Triclinic LiBiV4O12 from first principles

The starting structure is that of ZnV2O6 (C2/m), with Zn replaced by equal parts of Li and Bi in one ordered arrangement.

Method
VASP relaxed the cell in r2SCAN, with PBE PAW potentials (Li_sv, O, V_sv, Bi_d), a 520 eV cutoff, Gaussian smearing of 0.02 eV. That geometry also served for the hybrid PBE0 (VASP). A copy was also relaxed with PBEsol (VASP).

Computing times, on virtual CPUs of a shared Intel Xeon server
Method | k-points | One run
r2SCAN (VASP) | 5×4×4 | 5.2 min on 8 CPUs
PBEsol (VASP) | 5×4×4 | 2.9 min on 4 CPUs
LAK (VASP) | 5×4×4 | 3.5 min on 8 CPUs
PBE0 (VASP) | 3×2×2 | 3.9 min on 12 CPUs
One run is the wall time to compute the 18-atom cell from scratch, at fixed geometry with those k-points, plus any analysis of its bands, orbitals and charges, which differs between methods.

Spin-orbit coupling is left out of the properties listed below, though the crystal holds Bi.

Properties
Property | Method and value
Band gap (eV) | r2SCAN gives 1.80, PBE0 gives 3.41, PBEsol gives 1.51
Formation energy (eV/atom) | r2SCAN gives −2.383, PBEsol gives −2.250
Volume per atom (Å³) | r2SCAN gives 11.86, PBEsol gives 11.78
Harmonic-mean electron mass (m_e) | PBEsol gives 2.082

In r2SCAN the gap is direct; the valence edge is mainly O p; the conduction edge is mainly V d.

Stability
At 0 K, the machine-learned potential CHGNet 0.3.0+D3(BJ) finds it unstable, with imaginary vibration at the zone centre (down to 58i cm⁻¹).

Structure
{"space_group": "P-1 (No. 2)", "abc_angstrom": [5.016, 6.922, 7.1], "angles": [90.53, 110.63, 110.58], "sites": [["Li", "1f", 0.5, 0, 0.5], ["O", "2i", 0.1583, 0.7006, 0.512], ["O", "2i", 0.6511, 0.6881, 0.0146], ["O", "2i", 0.1372, 0.1268, 0.3414], ["O", "2i", 0.3821, 0.8709, 0.1761], ["O", "2i", 0.5244, 0.557, 0.3454], ["O", "2i", 0.0182, 0.5694, 0.8502], ["V", "2i", 0.1343, 0.3592, 0.4129], ["V", "2i", 0.3573, 0.632, 0.1], ["Bi", "1a", 0, 0, 0]]}